Relaxed structures: SrSnO3

In SrSnO3, one O atom in 24 (site 1 of 4) was replaced by N, F or Cl. All runs used one cell of 40 atoms, in which the atoms and the lattice relaxed.

N substituting for O (site 1 of 4) in SrSnO3 (C2221), 1 in 24, spin-polarized, relaxed in r2SCAN:
{"group": "C2", "cell": {"a": 10.048, "b": 5.79, "c": 19.581, "beta": 90.46}, "sites": [["N", "2a", 0, 0.5923, 0], ["O", "2b", 0, 0.609, 0.5], ["O", "4c", 0.0086, 0.3798, 0.747], ["O", "4c", 0.0802, 0.7191, 0.3571], ["O", "4c", 0.0853, 0.2744, 0.3945], ["O", "4c", 0.0865, 0.7204, 0.8531], ["O", "4c", 0.093, 0.2767, 0.8932], ["O", "4c", 0.1718, 0.0144, 0.1237], ["O", "4c", 0.179, 0.0049, 0.6258], ["O", "4c", 0.2389, 0.8697, 0.9794], ["O", "4c", 0.2397, 0.6509, 0.23], ["O", "4c", 0.2437, 0.1462, 0.2703], ["O", "4c", 0.2454, 0.8551, 0.4803], ["Sn", "4c", 0.1635, 0.4455, 0.3055], ["Sn", "4c", 0.1677, 0.5516, 0.4449], ["Sn", "4c", 0.1728, 0.5587, 0.944], ["Sn", "4c", 0.1742, 0.4467, 0.8049], ["Sr", "2a", 0, 0.0512, 0], ["Sr", "2b", 0, 0.0449, 0.5], ["Sr", "4c", 0.0051, 0.9479, 0.7468], ["Sr", "4c", 0.1398, 0.4952, 0.1249], ["Sr", "4c", 0.1468, 0.4938, 0.6252]]}

N substituting for O (site 1 of 4) in SrSnO3 (C2221), 1 in 24, spin-polarized, relaxed in PBEsol:
{"group": "C2", "cell": {"a": 10.011, "b": 5.77, "c": 19.645, "beta": 90.59}, "sites": [["N", "2a", 0, 0.5927, 0], ["O", "2b", 0, 0.6131, 0.5], ["O", "4c", 0.0127, 0.3665, 0.7447], ["O", "4c", 0.0752, 0.7184, 0.357], ["O", "4c", 0.0809, 0.7178, 0.8519], ["O", "4c", 0.0852, 0.2722, 0.3957], ["O", "4c", 0.0969, 0.2716, 0.8918], ["O", "4c", 0.1716, 0.028, 0.1235], ["O", "4c", 0.1792, 0.0127, 0.6262], ["O", "4c", 0.2289, 0.6547, 0.229], ["O", "4c", 0.2373, 0.875, 0.9791], ["O", "4c", 0.2422, 0.8635, 0.4791], ["O", "4c", 0.2455, 0.1465, 0.2714], ["Sn", "4c", 0.1615, 0.4448, 0.3061], ["Sn", "4c", 0.1677, 0.553, 0.4451], ["Sn", "4c", 0.1709, 0.5591, 0.9437], ["Sn", "4c", 0.1751, 0.4455, 0.8046], ["Sr", "2a", 0, 0.0552, 0], ["Sr", "2b", 0, 0.0448, 0.5], ["Sr", "4c", 0.0041, 0.9411, 0.7459], ["Sr", "4c", 0.1395, 0.4882, 0.1252], ["Sr", "4c", 0.1461, 0.4885, 0.6255]]}

N substituting for O (site 1 of 4) in SrSnO3 (C2221), 1 in 24, spin-polarized, relaxed in r2SCAN+D3(BJ):
{"group": "C2", "cell": {"a": 10.012, "b": 5.76, "c": 19.538, "beta": 90.39}, "sites": [["N", "2a", 0, 0.5955, 0], ["O", "2b", 0, 0.6086, 0.5], ["O", "4c", 0.0087, 0.3827, 0.747], ["O", "4c", 0.0815, 0.7208, 0.3572], ["O", "4c", 0.0847, 0.2732, 0.3943], ["O", "4c", 0.0879, 0.7229, 0.8531], ["O", "4c", 0.0919, 0.2766, 0.8933], ["O", "4c", 0.1708, 0.0108, 0.1237], ["O", "4c", 0.1779, 0.0014, 0.6259], ["O", "4c", 0.24, 0.8705, 0.9792], ["O", "4c", 0.2417, 0.1432, 0.2703], ["O", "4c", 0.2421, 0.6476, 0.23], ["O", "4c", 0.2459, 0.8546, 0.4802], ["Sn", "4c", 0.1637, 0.4451, 0.3055], ["Sn", "4c", 0.1679, 0.5511, 0.4448], ["Sn", "4c", 0.1729, 0.5595, 0.9438], ["Sn", "4c", 0.1745, 0.4465, 0.8049], ["Sr", "2a", 0, 0.0525, 0], ["Sr", "2b", 0, 0.0456, 0.5], ["Sr", "4c", 0.0056, 0.9489, 0.7466], ["Sr", "4c", 0.1397, 0.4977, 0.1249], ["Sr", "4c", 0.1471, 0.496, 0.6251]]}

F substituting for O (site 1 of 4) in SrSnO3 (C2221), 1 in 24, relaxed in r2SCAN:
{"group": "C2", "cell": {"a": 10.146, "b": 5.82, "c": 19.818, "beta": 90.43}, "sites": [["F", "2a", 0, 0.3316, 0], ["O", "2b", 0, 0.3992, 0.5], ["O", "4c", 0.0068, 0.4875, 0.7506], ["O", "4c", 0.0597, 0.6752, 0.1081], ["O", "4c", 0.0629, 0.7156, 0.6178], ["O", "4c", 0.1239, 0.2606, 0.6329], ["O", "4c", 0.1299, 0.2396, 0.1389], ["O", "4c", 0.1772, 0.0759, 0.377], ["O", "4c", 0.1802, 0.0667, 0.8744], ["O", "4c", 0.2092, 0.8407, 0.2428], ["O", "4c", 0.2117, 0.7447, 0.4875], ["O", "4c", 0.2119, 0.6749, 0.9811], ["O", "4c", 0.2245, 0.8544, 0.7337], ["Sn", "4c", 0.1651, 0.5326, 0.1959], ["Sn", "4c", 0.1665, 0.4892, 0.5541], ["Sn", "4c", 0.1733, 0.5403, 0.6951], ["Sn", "4c", 0.1801, 0.4458, 0.058], ["Sr", "2a", 0, 0.9076, 0], ["Sr", "2b", 0, 0.9749, 0.5], ["Sr", "4c", 0.0024, 0.039, 0.7221], ["Sr", "4c", 0.1606, 0.4921, 0.8662], ["Sr", "4c", 0.1624, 0.5185, 0.3758]]}

F substituting for O (site 1 of 4) in SrSnO3 (C2221), 1 in 24, relaxed in PBEsol:
{"group": "C2", "cell": {"a": 10.148, "b": 5.806, "c": 19.828, "beta": 90.34}, "sites": [["F", "2a", 0, 0.3212, 0], ["O", "2b", 0, 0.3946, 0.5], ["O", "4c", 0.0061, 0.4792, 0.7502], ["O", "4c", 0.0575, 0.6718, 0.1078], ["O", "4c", 0.0603, 0.7174, 0.6179], ["O", "4c", 0.1256, 0.2601, 0.6325], ["O", "4c", 0.1335, 0.236, 0.1395], ["O", "4c", 0.1773, 0.0829, 0.3773], ["O", "4c", 0.1804, 0.0718, 0.8753], ["O", "4c", 0.2061, 0.8439, 0.2434], ["O", "4c", 0.2077, 0.7471, 0.4862], ["O", "4c", 0.2084, 0.671, 0.9798], ["O", "4c", 0.2211, 0.8605, 0.733], ["Sn", "4c", 0.1659, 0.5329, 0.1957], ["Sn", "4c", 0.1661, 0.4913, 0.5539], ["Sn", "4c", 0.173, 0.5419, 0.6952], ["Sn", "4c", 0.1803, 0.4429, 0.0578], ["Sr", "2a", 0, 0.8999, 0], ["Sr", "2b", 0, 0.9745, 0.5], ["Sr", "4c", 0.0015, 0.0403, 0.7186], ["Sr", "4c", 0.1596, 0.4917, 0.8654], ["Sr", "4c", 0.1627, 0.5221, 0.3751]]}

F substituting for O (site 1 of 4) in SrSnO3 (C2221), 1 in 24, relaxed in r2SCAN+D3(BJ):
{"group": "C2", "cell": {"a": 10.097, "b": 5.798, "c": 19.759, "beta": 90.49}, "sites": [["F", "2a", 0, 0.3317, 0], ["O", "2b", 0, 0.3982, 0.5], ["O", "4c", 0.0076, 0.4903, 0.7508], ["O", "4c", 0.0601, 0.6774, 0.1079], ["O", "4c", 0.0635, 0.7172, 0.6174], ["O", "4c", 0.1234, 0.2602, 0.6333], ["O", "4c", 0.1279, 0.2391, 0.1391], ["O", "4c", 0.1758, 0.0747, 0.3771], ["O", "4c", 0.1791, 0.0643, 0.874], ["O", "4c", 0.2091, 0.8423, 0.2423], ["O", "4c", 0.212, 0.7426, 0.4872], ["O", "4c", 0.2126, 0.673, 0.9809], ["O", "4c", 0.2256, 0.8556, 0.7334], ["Sn", "4c", 0.1647, 0.5335, 0.1959], ["Sn", "4c", 0.1667, 0.4882, 0.5542], ["Sn", "4c", 0.174, 0.5412, 0.695], ["Sn", "4c", 0.18, 0.4448, 0.058], ["Sr", "2a", 0, 0.908, 0], ["Sr", "2b", 0, 0.974, 0.5], ["Sr", "4c", 0.0029, 0.0403, 0.7234], ["Sr", "4c", 0.1607, 0.4915, 0.8662], ["Sr", "4c", 0.1616, 0.518, 0.3759]]}

Cl substituting for O (site 1 of 4) in SrSnO3 (C2221), 1 in 24, relaxed in r2SCAN:
{"group": "C2", "cell": {"a": 10.283, "b": 5.861, "c": 19.97, "beta": 90.59}, "sites": [["Cl", "2a", 0, 0.6896, 0], ["O", "2b", 0, 0.5925, 0.5], ["O", "4c", 0.0021, 0.515, 0.2515], ["O", "4c", 0.0586, 0.2833, 0.3826], ["O", "4c", 0.072, 0.3331, 0.8878], ["O", "4c", 0.1226, 0.7344, 0.3695], ["O", "4c", 0.1503, 0.7577, 0.8554], ["O", "4c", 0.169, 0.9264, 0.1308], ["O", "4c", 0.1823, 0.9173, 0.621], ["O", "4c", 0.2107, 0.2429, 0.5112], ["O", "4c", 0.2109, 0.3371, 0.0202], ["O", "4c", 0.2138, 0.1589, 0.753], ["O", "4c", 0.2177, 0.1403, 0.2704], ["Sn", "4c", 0.1647, 0.5035, 0.4468], ["Sn", "4c", 0.1687, 0.4567, 0.3066], ["Sn", "4c", 0.1727, 0.4666, 0.7995], ["Sn", "4c", 0.2011, 0.5526, 0.9365], ["Sr", "2a", 0, 0.1569, 0], ["Sr", "2b", 0, 0.0172, 0.5], ["Sr", "4c", 0.0031, 0.9599, 0.7169], ["Sr", "4c", 0.1512, 0.5105, 0.1373], ["Sr", "4c", 0.1663, 0.4756, 0.6221]]}

Cl substituting for O (site 1 of 4) in SrSnO3 (C2221), 1 in 24, relaxed in PBEsol:
{"group": "C2", "cell": {"a": 10.27, "b": 5.851, "c": 19.974, "beta": 90.58}, "sites": [["Cl", "2a", 0, 0.6977, 0], ["O", "2b", 0, 0.5958, 0.5], ["O", "4c", 0.0049, 0.5237, 0.2507], ["O", "4c", 0.057, 0.2818, 0.382], ["O", "4c", 0.0687, 0.3367, 0.8887], ["O", "4c", 0.1251, 0.7347, 0.3698], ["O", "4c", 0.1522, 0.7609, 0.8552], ["O", "4c", 0.1703, 0.9222, 0.1306], ["O", "4c", 0.1811, 0.9107, 0.6205], ["O", "4c", 0.2069, 0.2395, 0.5121], ["O", "4c", 0.2081, 0.1566, 0.7522], ["O", "4c", 0.2091, 0.3418, 0.0212], ["O", "4c", 0.2172, 0.1345, 0.2714], ["Sn", "4c", 0.1648, 0.5007, 0.4469], ["Sn", "4c", 0.1704, 0.4554, 0.3063], ["Sn", "4c", 0.1714, 0.4667, 0.7997], ["Sn", "4c", 0.2008, 0.555, 0.9366], ["Sr", "2a", 0, 0.164, 0], ["Sr", "2b", 0, 0.0158, 0.5], ["Sr", "4c", 0.0016, 0.9585, 0.714], ["Sr", "4c", 0.1512, 0.5117, 0.1376], ["Sr", "4c", 0.1658, 0.4722, 0.6223]]}

Cl substituting for O (site 1 of 4) in SrSnO3 (C2221), 1 in 24, relaxed in r2SCAN+D3(BJ):
{"group": "C2", "cell": {"a": 10.233, "b": 5.838, "c": 19.906, "beta": 90.54}, "sites": [["Cl", "2a", 0, 0.6897, 0], ["O", "2b", 0, 0.5935, 0.5], ["O", "4c", 0.0023, 0.5123, 0.2514], ["O", "4c", 0.0589, 0.2816, 0.383], ["O", "4c", 0.0729, 0.3308, 0.888], ["O", "4c", 0.1218, 0.7348, 0.3692], ["O", "4c", 0.1486, 0.7585, 0.855], ["O", "4c", 0.1674, 0.9291, 0.131], ["O", "4c", 0.1812, 0.9182, 0.621], ["O", "4c", 0.211, 0.2448, 0.5115], ["O", "4c", 0.2112, 0.3398, 0.0205], ["O", "4c", 0.2143, 0.1573, 0.7535], ["O", "4c", 0.2181, 0.139, 0.2706], ["Sn", "4c", 0.1648, 0.5043, 0.4468], ["Sn", "4c", 0.1689, 0.4557, 0.3067], ["Sn", "4c", 0.1728, 0.4657, 0.7996], ["Sn", "4c", 0.2014, 0.5539, 0.9364], ["Sr", "2a", 0, 0.1568, 0], ["Sr", "2b", 0, 0.0179, 0.5], ["Sr", "4c", 0.0031, 0.9584, 0.7183], ["Sr", "4c", 0.1509, 0.5111, 0.1374], ["Sr", "4c", 0.1658, 0.4758, 0.6221]]}
